Relaxed structures: Al4GaN5

Biaxial strain was applied to Al4GaN5 in the (001) plane. Positive strain is tensile. Indices refer to the conventional cell of the ordered crystal (Immm). On the cubic axes of the simpler crystal in which Al and Ga aren't told apart, (001) is of the type {110}. The atoms and the rest of the lattice relaxed, so that the only stress is the imposed one.

Al4GaN5 (Immm), relaxed in r2SCAN+D4:
{"group": "Immm", "cell": {"a": 2.873, "b": 4.064, "c": 14.379}, "sites": [["Al", "4i", 0, 0, 0.2012], ["Al", "4i", 0, 0, 0.3987], ["Ga", "2a", 0, 0, 0], ["N", "2d", 0, 0.5, 0], ["N", "4j", 0, 0.5, 0.1999], ["N", "4j", 0, 0.5, 0.396]]}

Al4GaN5 (Immm), -1.2% biaxial strain in the (001) plane, relaxed in r2SCAN:
{"group": "Immm", "cell": {"a": 2.847, "b": 4.027, "c": 14.477}, "sites": [["Al", "4i", 0, 0, 0.2012], ["Al", "4i", 0, 0, 0.3986], ["Ga", "2a", 0, 0, 0], ["N", "2d", 0, 0.5, 0], ["N", "4j", 0, 0.5, 0.1999], ["N", "4j", 0, 0.5, 0.3958]]}

Al4GaN5 (Immm), -1.2% biaxial strain in the (001) plane, relaxed in PBEsol:
{"group": "Immm", "cell": {"a": 2.852, "b": 4.033, "c": 14.503}, "sites": [["Al", "4i", 0, 0, 0.2013], ["Al", "4i", 0, 0, 0.3987], ["Ga", "2a", 0, 0, 0], ["N", "2d", 0, 0.5, 0], ["N", "4j", 0, 0.5, 0.1999], ["N", "4j", 0, 0.5, 0.3959]]}

Al4GaN5 (Immm), -1.2% biaxial strain in the (001) plane, relaxed in r2SCAN+D4:
{"group": "Immm", "cell": {"a": 2.839, "b": 4.015, "c": 14.434}, "sites": [["Al", "4i", 0, 0, 0.2012], ["Al", "4i", 0, 0, 0.3986], ["Ga", "2a", 0, 0, 0], ["N", "2d", 0, 0.5, 0], ["N", "4j", 0, 0.5, 0.1999], ["N", "4j", 0, 0.5, 0.3958]]}

Al4GaN5 (Immm), -2.4% biaxial strain in the (001) plane, relaxed in r2SCAN:
{"group": "Immm", "cell": {"a": 2.813, "b": 3.978, "c": 14.54}, "sites": [["Al", "4i", 0, 0, 0.2013], ["Al", "4i", 0, 0, 0.3985], ["Ga", "2a", 0, 0, 0], ["N", "2d", 0, 0.5, 0], ["N", "4j", 0, 0.5, 0.2], ["N", "4j", 0, 0.5, 0.3957]]}

Al4GaN5 (Immm), -2.4% biaxial strain in the (001) plane, relaxed in PBEsol:
{"group": "Immm", "cell": {"a": 2.817, "b": 3.984, "c": 14.569}, "sites": [["Al", "4i", 0, 0, 0.2014], ["Al", "4i", 0, 0, 0.3986], ["Ga", "2a", 0, 0, 0], ["N", "2d", 0, 0.5, 0], ["N", "4j", 0, 0.5, 0.2], ["N", "4j", 0, 0.5, 0.3957]]}

Al4GaN5 (Immm), -2.4% biaxial strain in the (001) plane, relaxed in r2SCAN+D4:
{"group": "Immm", "cell": {"a": 2.804, "b": 3.966, "c": 14.497}, "sites": [["Al", "4i", 0, 0, 0.2013], ["Al", "4i", 0, 0, 0.3985], ["Ga", "2a", 0, 0, 0], ["N", "2d", 0, 0.5, 0], ["N", "4j", 0, 0.5, 0.2], ["N", "4j", 0, 0.5, 0.3957]]}

Al4GaN5 (Immm), -3.6% biaxial strain in the (001) plane, relaxed in r2SCAN:
{"group": "Immm", "cell": {"a": 2.778, "b": 3.929, "c": 14.611}, "sites": [["Al", "4i", 0, 0, 0.2013], ["Al", "4i", 0, 0, 0.3983], ["Ga", "2a", 0, 0, 0], ["N", "2d", 0, 0.5, 0], ["N", "4j", 0, 0.5, 0.2001], ["N", "4j", 0, 0.5, 0.3956]]}

Al4GaN5 (Immm), -3.6% biaxial strain in the (001) plane, relaxed in PBEsol:
{"group": "Immm", "cell": {"a": 2.783, "b": 3.935, "c": 14.644}, "sites": [["Al", "4i", 0, 0, 0.2014], ["Al", "4i", 0, 0, 0.3984], ["Ga", "2a", 0, 0, 0], ["N", "2d", 0, 0.5, 0], ["N", "4j", 0, 0.5, 0.2], ["N", "4j", 0, 0.5, 0.3956]]}

Al4GaN5 (Immm), -3.6% biaxial strain in the (001) plane, relaxed in r2SCAN+D4:
{"group": "Immm", "cell": {"a": 2.77, "b": 3.917, "c": 14.567}, "sites": [["Al", "4i", 0, 0, 0.2013], ["Al", "4i", 0, 0, 0.3983], ["Ga", "2a", 0, 0, 0], ["N", "2d", 0, 0.5, 0], ["N", "4j", 0, 0.5, 0.2001], ["N", "4j", 0, 0.5, 0.3956]]}

Al4GaN5 (Immm), -3.6% biaxial strain in the (001) plane, other dimensions held, relaxed in r2SCAN:
{"group": "Immm", "cell": {"a": 2.778, "b": 3.929, "c": 14.422}, "sites": [["Al", "4i", 0, 0, 0.2014], ["Al", "4i", 0, 0, 0.3985], ["Ga", "2a", 0, 0, 0], ["N", "2d", 0, 0.5, 0], ["N", "4j", 0, 0.5, 0.2], ["N", "4j", 0, 0.5, 0.3956]]}

Al4GaN5 (Immm), -3.6% biaxial strain in the (001) plane, other dimensions held, relaxed in PBEsol:
{"group": "Immm", "cell": {"a": 2.783, "b": 3.935, "c": 14.444}, "sites": [["Al", "4i", 0, 0, 0.2014], ["Al", "4i", 0, 0, 0.3986], ["Ga", "2a", 0, 0, 0], ["N", "2d", 0, 0.5, 0], ["N", "4j", 0, 0.5, 0.2], ["N", "4j", 0, 0.5, 0.3957]]}

Al4GaN5 (Immm), -3.6% biaxial strain in the (001) plane, other dimensions held, relaxed in r2SCAN+D4:
{"group": "Immm", "cell": {"a": 2.77, "b": 3.917, "c": 14.379}, "sites": [["Al", "4i", 0, 0, 0.2014], ["Al", "4i", 0, 0, 0.3985], ["Ga", "2a", 0, 0, 0], ["N", "2d", 0, 0.5, 0], ["N", "4j", 0, 0.5, 0.2], ["N", "4j", 0, 0.5, 0.3956]]}
